Relaxed structures: YScGe

In YScGe, every Ge atom was replaced by Si, Sn or Pb. Each began in the structure of YScGe, and the atoms and the lattice relaxed within its symmetry.

YScPb (I4/mmm), held on the lattice of YScGe, relaxed in PBE:
{"group": "I4/mmm", "cell": {"a": 4.252, "c": 15.513}, "sites": [["Pb", "4e", 0, 0, 0.1334], ["Sc", "4c", 0, 0.5, 0], ["Y", "4e", 0, 0, 0.3261]]}
